Computed properties of Ti2Mo3Si4 (P21/c)

The starting structure is a calculated one from the Alexandria database (agm005677660).

Structure relaxed by r2SCAN in our DFT code. Also run on that structure: the hybrid HSE06 (our DFT code) and the hybrid HSE12s+SOC (our DFT code). Relaxed separately: PBEsol (our DFT code).

Computing times, on virtual CPUs of a shared AMD EPYC server
Method | k-points | One run
r2SCAN (our DFT code) | 5×5×5 | 1.8 min on 1 CPU
r2SCAN (VASP) | 5×5×5 | not given
PBEsol (our DFT code) | 5×5×5 | 87 s on 1 CPU
r2SCAN+SOC (our DFT code) | 5×5×5 | 88 s on 4 CPUs
mBEEF (VASP) | 5×5×5 | not given
HSE06 (our DFT code) | 5×5×5 | 61 s on 8 CPUs
HSE12s+SOC (our DFT code) | 5×5×5 | 5.3 min on 16 CPUs
One run is the wall time to compute the 18-atom cell from scratch, at fixed geometry with those k-points, plus any analysis of its bands, orbitals and charges, which differs between methods.

HSE06 tends to make a metal's bands too wide and its moments too large, so a GGA is often nearer to measurement. HSE12s+SOC tends to make a metal's bands too wide and its moments too large, so a GGA is often nearer to measurement. HSE12s is a refit of the screened hybrid HSE06, with more exact exchange of half the range. The density of states is a broadened average over interpolated bands, and can be 20% or more from the value at the Fermi level itself.

The crystal is monoclinic, P21/c (No. 14), with a = 6.560 Å, b = 6.633 Å, c = 6.420 Å, β = 109.2°. Its sites are Si 4e (0.009, 0.368, 0.132), 4e (0.581, 0.463, 0.355); Ti 4e (0.308, 0.168, 0.436); Mo 2a (0, 0, 0), 4e (0.744, 0.168, 0.248).

At 0 K, PBEsol finds no imaginary vibration at the zone centre.

Property | Method and value
Formation energy (eV/atom) | r2SCAN gives −0.583, PBEsol gives −0.632
Volume per atom (Å³) | r2SCAN gives 14.66, PBEsol gives 14.46
Bulk modulus (GPa) | PBEsol gives 200
Density of states within 0.4 eV of E_F (states/eV per atom) | r2SCAN gives 0.65, HSE06 gives 0.51, PBEsol gives 0.70, HSE12s+SOC gives 0.51
Shear modulus (GPa) | PBEsol gives 92
Debye temperature from elasticity (K) | PBEsol gives 522
Highest phonon at Γ (cm⁻¹) | PBEsol gives 476

It has no band gap in r2SCAN, and the states at the Fermi level are mainly Mo d and Ti d. It has none in HSE06 or HSE12s+SOC either.